Crystal record: YInCu2O2Se2 (P4mm)

This crystal was modelled from YScCu2O2Se2 (P4mm) by replacing Sc by In.

Method
Structure relaxed by r2SCAN in the program VASP. Also run on that structure: the hybrid HSE06 (VASP). Relaxed separately: PBEsol (VASP) and the machine-learned potential MACE-MPA-0.

Computing times, on virtual CPUs of a shared Intel Xeon server
Method | k-points | One run
r2SCAN (VASP) | 10×10×5 | not given
r2SCAN (GPAW) | 10×10×5 | 3.6 min on 8 CPUs
PBEsol (VASP) | 10×10×5 | not given
LAK (VASP) | 10×10×5 | not given
SCAN+rVV10 (VASP) | 10×10×5 | not given
HSE06 (VASP) | 10×10×6 | not given
MACE-MPA-0 | n/a | under 1 s on 1 CPU
One run is the wall time to compute the 8-atom cell from scratch, at fixed geometry with those k-points, plus any analysis of its bands, orbitals and charges, which differs between methods. HSE06 (VASP) takes its exact exchange from every second k-point along each axis.

A machine-learned potential finds that this structure, once disturbed, distorts and gains at least 47 meV per atom. HSE06 tends to make a metal's bands too wide and its moments too large, so a GGA is often nearer to measurement. The density of states is a broadened average over interpolated bands, and can be 20% or more from the value at the Fermi level itself.

Structure
data_YInCu2O2Se2
_symmetry_space_group_name_H-M 'P4mm'
_symmetry_Int_Tables_number 99
_cell_length_a 3.859
_cell_length_b 3.859
_cell_length_c 8.761
_cell_angle_alpha 90
_cell_angle_beta 90
_cell_angle_gamma 90
loop_
_atom_site_label
_atom_site_fract_x
_atom_site_fract_y
_atom_site_fract_z
O1 0 0.5 0.8698
In1 0.5 0.5 0.7511
Cu1 0 0.5 0.3673
Se1 0 0 0.5485
Se2 0.5 0.5 0.1872
Y1 0 0 0.9976

Stability
At 0 K, MACE-MPA-0 finds it unstable, with imaginary vibration at the zone centre (down to 36i cm⁻¹).

Properties
Method | Formation energy (eV/atom) | Volume per atom (Å³) | Density of states at E_F (states/eV per atom)
r2SCAN | −1.484 | 16.31 | 0.19
HSE06 | n/a | n/a | 0.10
PBEsol | −1.343 | 15.93 | 0.22
MACE-MPA-0 | −1.322 | 16.86 | n/a

It has no band gap in r2SCAN, and the states at the Fermi level are mainly Cu d and Se p. It has none in HSE06 either.